Relaxed structures: HgHf2Ti

In HgHf2Ti, every Hg atom was replaced by Li, Al or Ag. Each began in the structure of HgHf2Ti, and the atoms and the lattice relaxed within its symmetry.

HgHf2Ti (P4/mmm), relaxed in LDA (GPAW):
{"group": "P4/mmm", "cell": {"a": 3.009, "c": 8.429}, "sites": [["Hf", "2h", 0.5, 0.5, 0.2614], ["Hg", "1a", 0, 0, 0], ["Ti", "1b", 0, 0, 0.5]]}

HgHf2Ti (P4/mmm), relaxed in HISS (our DFT code):
{"group": "P4/mmm", "cell": {"a": 3.061, "c": 8.732}, "sites": [["Hf", "2h", 0.5, 0.5, 0.2599], ["Hg", "1a", 0, 0, 0], ["Ti", "1b", 0, 0, 0.5]]}

LiHf2Ti (P4/mmm), relaxed in PBEsol (our DFT code):
{"group": "P4/mmm", "cell": {"a": 3.036, "c": 8.36}, "sites": [["Hf", "2h", 0.5, 0.5, 0.2646], ["Li", "1a", 0, 0, 0], ["Ti", "1b", 0, 0, 0.5]]}

LiHf2Ti (P4/mmm), relaxed in HSE06 (our DFT code):
{"group": "P4/mmm", "cell": {"a": 3.095, "c": 8.351}, "sites": [["Hf", "2h", 0.5, 0.5, 0.2635], ["Li", "1a", 0, 0, 0], ["Ti", "1b", 0, 0, 0.5]]}

LiHf2Ti (P4/mmm), relaxed in HISS (our DFT code):
{"group": "P4/mmm", "cell": {"a": 3.103, "c": 8.333}, "sites": [["Hf", "2h", 0.5, 0.5, 0.2624], ["Li", "1a", 0, 0, 0], ["Ti", "1b", 0, 0, 0.5]]}

AlHf2Ti (P4/mmm), relaxed in r2SCAN (our DFT code) (doubtful):
{"group": "P4/mmm", "cell": {"a": 3.038, "c": 8.38}, "sites": [["Al", "1a", 0, 0, 0], ["Hf", "2h", 0.5, 0.5, 0.2459], ["Ti", "1b", 0, 0, 0.5]]}

AlHf2Ti (P4/mmm), relaxed in PBEsol (our DFT code):
{"group": "P4/mmm", "cell": {"a": 3.016, "c": 8.283}, "sites": [["Al", "1a", 0, 0, 0], ["Hf", "2h", 0.5, 0.5, 0.2485], ["Ti", "1b", 0, 0, 0.5]]}

AlHf2Ti (P4/mmm), relaxed in HSE06 (our DFT code):
{"group": "P4/mmm", "cell": {"a": 3.05, "c": 8.393}, "sites": [["Al", "1a", 0, 0, 0], ["Hf", "2h", 0.5, 0.5, 0.2459], ["Ti", "1b", 0, 0, 0.5]]}

AgHf2Ti (P4/mmm), relaxed in LDA (GPAW):
{"group": "P4/mmm", "cell": {"a": 3.024, "c": 8.002}, "sites": [["Ag", "1a", 0, 0, 0], ["Hf", "2h", 0.5, 0.5, 0.2543], ["Ti", "1b", 0, 0, 0.5]]}

AlHf2Ti (P4/mmm), held on the lattice of HgHf2Ti, relaxed in r2SCAN (our DFT code):
{"group": "P4/mmm", "cell": {"a": 3.078, "c": 8.561}, "sites": [["Al", "1a", 0, 0, 0], ["Hf", "2h", 0.5, 0.5, 0.2464], ["Ti", "1b", 0, 0, 0.5]]}

AlHf2Ti (P4/mmm), held on the lattice of HgHf2Ti, relaxed in PBEsol (our DFT code):
{"group": "P4/mmm", "cell": {"a": 3.053, "c": 8.449}, "sites": [["Al", "1a", 0, 0, 0], ["Hf", "2h", 0.5, 0.5, 0.249], ["Ti", "1b", 0, 0, 0.5]]}

AlHf2Ti (P4/mmm), held on the lattice of HgHf2Ti, relaxed in HSE06 (our DFT code):
{"group": "P4/mmm", "cell": {"a": 3.064, "c": 8.73}, "sites": [["Al", "1a", 0, 0, 0], ["Hf", "2h", 0.5, 0.5, 0.2511], ["Ti", "1b", 0, 0, 0.5]]}

AlHf2Ti (P4/mmm), held on the lattice of HgHf2Ti, relaxed in HISS (our DFT code):
{"group": "P4/mmm", "cell": {"a": 3.06, "c": 8.732}, "sites": [["Al", "1a", 0, 0, 0], ["Hf", "2h", 0.5, 0.5, 0.2522], ["Ti", "1b", 0, 0, 0.5]]}
